SrEu2Rh8B6 (Fmmm)

The starting structure is that of Sr3Rh8B6 (Fmmm), with the Sr on one of its sites replaced by Eu.

Method
VASP relaxed the atoms and the lattice in PBE+U, with PBE PAW potentials (B, Sr_sv, Rh_pv, Eu), a 520 eV cutoff, Gaussian smearing of 0.1 eV, U = 6 eV on Eu f and 6×6×6 k-points along the computed cell's own vectors. The spins are collinear and spin–orbit coupling is left out, so no moment has an orbital part. An atom's moment is the part within a sphere round it, so the atoms' moments needn't add up to the cell's. In a test, a search of spin orders like the one below ended with antiparallel spins for three in four known antiferromagnets, and with parallel ones for seven in eight ferromagnets.

Computing times, on virtual CPUs of a shared Intel Xeon server
Method | k-points | Work | Runs | Total CPU time
PBE+U (VASP) | 6×6×6 | 1 cell of 17 atoms, relaxed | 4 | 14 h
A total includes any relaxation, mostly from another method's geometry, and further runs for band edges, spin states, other properties or references, whose cells and meshes can differ.

The PBE+U formation energy is against the pure elements, each relaxed by the same method, and has no fitted corrections. In a test on known compounds, such values lay typically 0.05 eV per atom from measured enthalpies, and over 0.18 in one case of ten. It doesn't show whether the crystal is stable against other compounds.

Results
Net spin moment of the 17-atom cell: PBE+U gives 13.93 μB
Formation energy: PBE+U gives −0.572 eV/atom
Volume: PBE+U gives 14.11 Å³ per atom

In PBE+U the state given has parallel spins, and no gap or one of under 0.1 eV. Its spins started with sizes of 7 μB on Eu. The crystal was first relaxed from a start with parallel spins, and one other pattern of signs was then tried at that geometry. The first state is the one given. The other had antiparallel spins that cancel, and lay 6 meV per atom of Eu above it. So small a difference leaves the true order open. The relaxation kept the symmetry of the atoms and their starting spins. Any distortions of under 0.02 Å were then averaged out.

Structure
The crystal is orthorhombic, Fmmm (No. 69), with a = 5.595 Å, b = 10.009 Å, c = 17.127 Å. These and the sites are of the conventional cell, and the computed one has 17 atoms.

Element | Site | Position | Spin moment in PBE+U (μB)
B | 16m | 0, 0.1640, 0.1696 | −0.01
B | 8h | 0, 0.1647, 0 | −0.01
Sr | 4b | 0, 0, 1/2 | 0.01
Rh | 16j | 1/4, 1/4, 0.0846 | −0.02
Rh | 8i | 0, 0, 0.0872 | −0.02
Rh | 8f | 1/4, 1/4, 1/4 | −0.02
Eu | 8i | 0, 0, 0.3160 | 6.71